Computed properties of La4BiSbAsTe (P-1)

La4BiSbAsTe was built from La4BiAs2Te (P2/m) by rearranging the As and Bi atoms into a pattern of space group P-1, then replacing 50% of the As by Sb in an ordered pattern.

We optimised the atoms and lattice with plane-wave r2SCAN in VASP, keeping the symmetry. For comparison we relaxed it with PBEsol (VASP) and the machine-learned potential PET-OMat-S.

Computing times, on virtual CPUs of a shared Intel Xeon server
Method | k-points | One run
r2SCAN (VASP) | 4×4×4 | 20 min on 16 CPUs
PBEsol (VASP) | 4×4×4 | 5.4 min on 16 CPUs
PET-OMat-S | n/a | under 1 s on 1 CPU
One run is the wall time to compute the 16-atom cell from scratch, at fixed geometry with those k-points, plus any analysis of its bands, orbitals and charges, which differs between methods.

The density of states is a broadened average over interpolated bands, and can be 20% or more from the value at the Fermi level itself.

Triclinic, P-1 (No. 2), with a = 9.129 Å, b = 9.148 Å, c = 9.160 Å, α = 60.2°, β = 60.1°, γ = 60.1°
As 1f (1/2, 0, 1/2), 1b (0, 0, 1/2)
Bi 1g (0, 1/2, 1/2), 1e (1/2, 1/2, 0)
Sb 1h (1/2, 1/2, 1/2), 1a (0, 0, 0)
Te 1c (0, 1/2, 0), 1d (1/2, 0, 0)
La 2i (0.251, 0.235, 0.267), 2i (0.258, 0.242, 0.740), 2i (0.749, 0.235, 0.265), 2i (0.242, 0.756, 0.258)

Property | r2SCAN | PBEsol | PET-OMat-S
Formation energy (eV/atom) | −1.664 | −1.387 | −1.389
Volume per atom (Å³) | 33.92 | 32.42 | 33.88
Bulk modulus (GPa) | n/a | n/a | 54
Density of states within 0.4 eV of E_F (states/eV per atom) | 0.33 | 0.34 | n/a

It has no band gap in r2SCAN, and the states at the Fermi level are mainly La d and La f. GAM in the program VASP disagrees on the density of states within 0.4 eV of E_F, giving 1.04 states/eV per atom. PBEsol in the program GPAW has no result, as it didn't converge within the allowed steps.

At 0 K, PET-OMat-S finds no imaginary vibration at the zone centre. Its r2SCAN energy of mixing from La4BiAs2Te and La4BiSb2Te in the P-1 structure is −4 meV/atom.